Relaxed structures: NbNiSn

Hydrostatic pressure was applied to NbNiSn. The atoms and the lattice relaxed at each pressure.

NbNiSn (F-43m), relaxed in OFR2 (VASP):
{"group": "F-43m", "cell": {"a": 5.944}, "sites": [["Nb", "4a", 0, 0, 0], ["Ni", "4c", 0.25, 0.25, 0.25], ["Sn", "4b", 0, 0, 0.5]]}

NbNiSn (F-43m), relaxed in HSE06 (our DFT code):
{"group": "F-43m", "cell": {"a": 5.948}, "sites": [["Nb", "4a", 0, 0, 0], ["Ni", "4c", 0.25, 0.25, 0.25], ["Sn", "4b", 0, 0, 0.5]]}

NbNiSn (F-43m), relaxed in HSE12s (our DFT code):
{"group": "F-43m", "cell": {"a": 5.937}, "sites": [["Nb", "4a", 0, 0, 0], ["Ni", "4c", 0.25, 0.25, 0.25], ["Sn", "4b", 0, 0, 0.5]]}

NbNiSn (F-43m), at 1.5 GPa, relaxed in r2SCAN (our DFT code):
{"group": "F-43m", "cell": {"a": 5.955}, "sites": [["Nb", "4a", 0, 0, 0], ["Ni", "4c", 0.25, 0.25, 0.25], ["Sn", "4b", 0, 0, 0.5]]}

NbNiSn (F-43m), at 1.5 GPa, relaxed in PBEsol (VASP):
{"group": "F-43m", "cell": {"a": 5.915}, "sites": [["Nb", "4a", 0, 0, 0], ["Ni", "4c", 0.25, 0.25, 0.25], ["Sn", "4b", 0, 0, 0.5]]}

NbNiSn (F-43m), at 1.5 GPa, relaxed in LDA (our DFT code):
{"group": "F-43m", "cell": {"a": 5.87}, "sites": [["Nb", "4a", 0, 0, 0], ["Ni", "4c", 0.25, 0.25, 0.25], ["Sn", "4b", 0, 0, 0.5]]}

NbNiSn (F-43m), at 1.5 GPa, relaxed in OFR2 (VASP):
{"group": "F-43m", "cell": {"a": 5.925}, "sites": [["Nb", "4a", 0, 0, 0], ["Ni", "4c", 0.25, 0.25, 0.25], ["Sn", "4b", 0, 0, 0.5]]}

NbNiSn (F-43m), at 1.5 GPa, relaxed in r2SCAN+rVV10 (our DFT code):
{"group": "F-43m", "cell": {"a": 5.937}, "sites": [["Nb", "4a", 0, 0, 0], ["Ni", "4c", 0.25, 0.25, 0.25], ["Sn", "4b", 0, 0, 0.5]]}

NbNiSn (F-43m), at 1.5 GPa, relaxed in HSE06 (our DFT code):
{"group": "F-43m", "cell": {"a": 5.93}, "sites": [["Nb", "4a", 0, 0, 0], ["Ni", "4c", 0.25, 0.25, 0.25], ["Sn", "4b", 0, 0, 0.5]]}

NbNiSn (F-43m), at 1.5 GPa, relaxed in HSE12s (our DFT code):
{"group": "F-43m", "cell": {"a": 5.919}, "sites": [["Nb", "4a", 0, 0, 0], ["Ni", "4c", 0.25, 0.25, 0.25], ["Sn", "4b", 0, 0, 0.5]]}

NbNiSn (F-43m), at 3 GPa, relaxed in r2SCAN (our DFT code):
{"group": "F-43m", "cell": {"a": 5.937}, "sites": [["Nb", "4a", 0, 0, 0], ["Ni", "4c", 0.25, 0.25, 0.25], ["Sn", "4b", 0, 0, 0.5]]}

NbNiSn (F-43m), at 3 GPa, relaxed in PBEsol (VASP):
{"group": "F-43m", "cell": {"a": 5.898}, "sites": [["Nb", "4a", 0, 0, 0], ["Ni", "4c", 0.25, 0.25, 0.25], ["Sn", "4b", 0, 0, 0.5]]}

NbNiSn (F-43m), at 3 GPa, relaxed in LDA (our DFT code):
{"group": "F-43m", "cell": {"a": 5.853}, "sites": [["Nb", "4a", 0, 0, 0], ["Ni", "4c", 0.25, 0.25, 0.25], ["Sn", "4b", 0, 0, 0.5]]}

NbNiSn (F-43m), at 3 GPa, relaxed in OFR2 (VASP):
{"group": "F-43m", "cell": {"a": 5.908}, "sites": [["Nb", "4a", 0, 0, 0], ["Ni", "4c", 0.25, 0.25, 0.25], ["Sn", "4b", 0, 0, 0.5]]}

NbNiSn (F-43m), at 3 GPa, relaxed in r2SCAN+rVV10 (our DFT code):
{"group": "F-43m", "cell": {"a": 5.919}, "sites": [["Nb", "4a", 0, 0, 0], ["Ni", "4c", 0.25, 0.25, 0.25], ["Sn", "4b", 0, 0, 0.5]]}

NbNiSn (F-43m), at 3 GPa, relaxed in HSE06 (our DFT code):
{"group": "F-43m", "cell": {"a": 5.913}, "sites": [["Nb", "4a", 0, 0, 0], ["Ni", "4c", 0.25, 0.25, 0.25], ["Sn", "4b", 0, 0, 0.5]]}

NbNiSn (F-43m), at 3 GPa, relaxed in HSE12s (our DFT code):
{"group": "F-43m", "cell": {"a": 5.901}, "sites": [["Nb", "4a", 0, 0, 0], ["Ni", "4c", 0.25, 0.25, 0.25], ["Sn", "4b", 0, 0, 0.5]]}

NbNiSn (F-43m), at 4.5 GPa, relaxed in r2SCAN (our DFT code):
{"group": "F-43m", "cell": {"a": 5.919}, "sites": [["Nb", "4a", 0, 0, 0], ["Ni", "4c", 0.25, 0.25, 0.25], ["Sn", "4b", 0, 0, 0.5]]}

NbNiSn (F-43m), at 4.5 GPa, relaxed in PBEsol (VASP):
{"group": "F-43m", "cell": {"a": 5.881}, "sites": [["Nb", "4a", 0, 0, 0], ["Ni", "4c", 0.25, 0.25, 0.25], ["Sn", "4b", 0, 0, 0.5]]}

NbNiSn (F-43m), at 4.5 GPa, relaxed in LDA (our DFT code):
{"group": "F-43m", "cell": {"a": 5.838}, "sites": [["Nb", "4a", 0, 0, 0], ["Ni", "4c", 0.25, 0.25, 0.25], ["Sn", "4b", 0, 0, 0.5]]}

NbNiSn (F-43m), at 4.5 GPa, relaxed in OFR2 (VASP):
{"group": "F-43m", "cell": {"a": 5.891}, "sites": [["Nb", "4a", 0, 0, 0], ["Ni", "4c", 0.25, 0.25, 0.25], ["Sn", "4b", 0, 0, 0.5]]}

NbNiSn (F-43m), at 4.5 GPa, relaxed in r2SCAN+rVV10 (our DFT code):
{"group": "F-43m", "cell": {"a": 5.903}, "sites": [["Nb", "4a", 0, 0, 0], ["Ni", "4c", 0.25, 0.25, 0.25], ["Sn", "4b", 0, 0, 0.5]]}

NbNiSn (F-43m), at 4.5 GPa, relaxed in HSE06 (our DFT code):
{"group": "F-43m", "cell": {"a": 5.896}, "sites": [["Nb", "4a", 0, 0, 0], ["Ni", "4c", 0.25, 0.25, 0.25], ["Sn", "4b", 0, 0, 0.5]]}

NbNiSn (F-43m), at 4.5 GPa, relaxed in HSE12s (our DFT code):
{"group": "F-43m", "cell": {"a": 5.885}, "sites": [["Nb", "4a", 0, 0, 0], ["Ni", "4c", 0.25, 0.25, 0.25], ["Sn", "4b", 0, 0, 0.5]]}
